Relaxed structures: LaYNb2O8

In LaYNb2O8, one O atom in 16 (site 4 of 4) was replaced by H or N. All runs used one cell of 24 atoms, in which the atoms and the lattice relaxed.

H substituting for O (site 4 of 4) in LaYNb2O8 (C2), 1 in 16, spin-polarized, relaxed in PBE (VASP):
24
Lattice="-0.1695 -5.6534 -3.9174 -0.1945 5.6868 -3.9661 7.1246 -0.0153 0.0689" pbc="T T T"
O 2.897 2.347 -6.195
O 3.342 -0.287 -6.047
Nb 1.519 1.148 -5.89
Y 5.068 1.492 -5.851
O 6.707 -0.362 -5.634
O 0.096 2.316 -5.58
O 1.177 -2.345 -4.359
O 4.728 3.282 -4.392
O 5.232 -5.259 -4.053
O 1.661 0.458 -4.071
La 3.371 -1.449 -3.883
Nb 6.935 -1.153 -3.869
La 6.919 4.17 -3.894
Nb 3.457 4.599 -3.925
O 1.507 -5.294 -3.719
O 5.119 0.399 -3.722
O 5.582 -2.373 -3.482
H 2.066 3.351 -3.476
O 6.69 2.261 -2.255
O 0.07 -0.39 -2.168
Nb 5.208 1.162 -1.937
Y 1.679 1.39 -1.883
O 3.389 -0.277 -1.778
O 3.808 2.355 -1.695

N substituting for O (site 4 of 4) in LaYNb2O8 (C2), 1 in 16, spin-polarized, relaxed in PBE (VASP):
24
Lattice="0.0601 -5.6782 -3.6013 0.051 5.7034 -3.6381 7.8141 -0.0057 -0.4074" pbc="T T T"
O 1.719 0.581 -6.947
O 4.449 -0.424 -6.026
O 3.823 2.421 -5.837
Y 5.957 1.399 -5.736
Nb 2.078 1.696 -5.469
O 7.466 -0.475 -5.383
O 0.297 2.492 -5.346
O 2.329 0.526 -4.057
O 5.716 3.205 -4.125
Nb 7.863 -1.663 -3.996
O 1.758 -2.451 -3.911
Nb 4.03 4.104 -3.85
O 6.133 -2.516 -3.786
La 3.951 -1.366 -3.847
O 5.583 0.536 -3.561
N 2.314 3.167 -3.588
La 0.077 4.332 -3.595
O 7.619 2.407 -2.337
O 0.421 -0.466 -2.2
Nb 5.873 1.647 -2.112
O 4.088 2.456 -1.984
Y 1.924 1.352 -1.864
O 3.478 -0.46 -1.601
O 6.141 0.498 -0.675
